Computed properties of CoTeI (Pmmn)

The starting structure is a calculated one, made by putting other elements into a structure from the Materials Project or the Crystallography Open Database and relaxing it with the learned potential PET-OMat.

How was it computed?
r2SCAN+rVV10: meta-GGA DFT (our DFT code), gave the structure
HSE06: hybrid DFT (our DFT code), at the r2SCAN+rVV10 geometry
rVV10: plane-wave DFT (our DFT code), relaxed for itself

Computing times, on virtual CPUs of a shared Intel Xeon server
Method | k-points | One run
r2SCAN+rVV10 (our DFT code) | 10×7×5 | 2.3 min on 1 CPU
r2SCAN+rVV10 (VASP) | 10×7×5 | not given
rVV10 (our DFT code) | 10×7×5 | 94 s on 1 CPU
r2SCAN (our DFT code) | 10×7×5 | 1.8 min on 1 CPU
HSE06 (our DFT code) | 10×7×5 | 1.8 min on 8 CPUs
PBEsol+DMFT (w2dynamics) | 10×8×4 | not given
One run is the wall time to compute the 6-atom cell from scratch, at fixed geometry with those k-points, plus any analysis of its bands, orbitals and charges, which differs between methods. DMFT's k-points and times are for primitive cells, which can have fewer atoms, and one run covers its bands and all the iterations of its loop.

The properties listed below are for a state with no moment on Co. The formation energy's elemental references include the I2 molecule. HSE06 tends to make a metal's bands too wide and its moments too large, so a GGA is often nearer to measurement. The density of states is a broadened average over interpolated bands, and can be 20% or more from the value at the Fermi level itself.

Where are the atoms?
The crystal is orthorhombic (Pmmn). Its primitive cell in JSON:
{"lattice_angstrom": [[3.7718, 0.0, 0.0], [0.0, 5.0517, 0.0], [0.0, 0.0, 8.2749]], "species": ["Co", "Co", "Te", "Te", "I", "I"], "fractional": [[0.0, 0.0, 0.1361], [0.5, 0.5, 0.8639], [0.0, 0.5, 0.0675], [0.5, 0.0, 0.9325], [0.0, 0.5, 0.6494], [0.5, 0.0, 0.3506]]}

What is known of its stability?
At 0 K, rVV10 finds no imaginary vibration at the zone centre.

What does the calculation predict?
Property | Method and value
Formation energy (eV/atom) | r2SCAN+rVV10 gives −0.280, rVV10 gives −0.275
Volume per atom (Å³) | r2SCAN+rVV10 gives 26.28, rVV10 gives 27.05
Bulk modulus (GPa) | rVV10 gives 33
Density of states at E_F (states/eV per atom) | r2SCAN+rVV10 gives 0.34, HSE06 gives 0.21, rVV10 gives 0.53
Shear modulus (GPa) | rVV10 gives 21

It has no band gap in r2SCAN+rVV10, and the states at the Fermi level are mainly Co d. It has none in HSE06 either. Dynamical mean-field theory (PBEsol+DMFT in w2dynamics; U = 8.1 eV and J = 0.88 eV on Co d; a static U of 3 eV on I p and 2 eV on Te p) describes the paramagnet at 600 K. Such results depend on U and J, and some true Mott insulators stay metals. The paramagnet is a Fermi liquid. It has a mass enhancement of 1.5 and no large unscreened d moment.